EuY2Pt3Ge3 (Imm2)

The starting structure is that of YPdGe (Imm2), with the Y on one of its sites replaced by Eu, and Pd replaced by Pt.

Method
VASP relaxed the atoms and the lattice in PBE+U, with PBE PAW potentials (Ge_d, Y_sv, Eu, Pt), a 520 eV cutoff, Gaussian smearing of 0.1 eV, U = 6 eV on Eu f and 6×6×6 k-points along the computed cell's own vectors. The spins are collinear and spin–orbit coupling is left out, so no moment has an orbital part. An atom's moment is the part within a sphere round it, so the atoms' moments needn't add up to the cell's. In a test, a search of spin orders like the one below ended with antiparallel spins for three in four known antiferromagnets, and with parallel ones for seven in eight ferromagnets.

Computing times, on virtual CPUs of a shared Intel Xeon server
Method | k-points | Work | Runs | Total CPU time
PBE+U (VASP) | 6×6×6 | 1 cell of 18 atoms, relaxed | 4 | 51 h
A total includes any relaxation, mostly from another method's geometry, and further runs for band edges, spin states, other properties or references, whose cells and meshes can differ.

The PBE+U formation energy is against the pure elements, each relaxed by the same method, and has no fitted corrections. In a test on known compounds, such values lay typically 0.05 eV per atom from measured enthalpies, and over 0.18 in one case of ten. It doesn't show whether the crystal is stable against other compounds.

Results
Net spin moment of the 18-atom cell: PBE+U gives 14.03 μB
Formation energy: PBE+U gives −1.027 eV/atom
Volume: PBE+U gives 20.27 Å³ per atom

In PBE+U the state given has parallel spins, and no gap or one of under 0.1 eV. Its spins started with sizes of 7 μB on Eu. The crystal was first relaxed from a start with parallel spins, and one other pattern of signs was then tried at that geometry. The first state is the one given. The other had antiparallel spins that cancel, and lay within 1 meV per atom of Eu of it, above or below. So small a difference leaves the true order open. The relaxation kept the symmetry of the atoms and their starting spins. Any distortions of under 0.02 Å were then averaged out.

Structure
The crystal is orthorhombic (Imm2). Its 18-atom cell in POSCAR format:
EuY2Pt3Ge3
1.0
-4.4242 0 0
0 0 -7.6501
2.2121 -10.7803 -3.825
Ge Y Eu Pt
6 4 2 6
Direct
0.9378 0.2218 0.8756
0.0622 0.0974 0.1244
0.7701 0.0598 0.5402
0.2299 0.6 0.4598
0.6011 0.5546 0.2022
0.3989 0.7567 0.7978
0 0.5373 0
0.5 0.9541 0
0.8315 0.6207 0.6631
0.1685 0.2837 0.3369
0.6645 0.8781 0.3291
0.3355 0.2072 0.6709
0.9045 0.9175 0.8091
0.0955 0.7265 0.1909
0.732 0.4244 0.464
0.268 0.8884 0.536
0.5694 0.2659 0.1388
0.4306 0.4047 0.8612

Spin moments in μB, in the same order of atoms:
PBE+U: −0.01 −0.01 0.00 0.00 0.00 0.00 0.01 0.00 0.00 0.00 6.68 6.68 −0.01 −0.01 −0.02 −0.02 −0.01 −0.01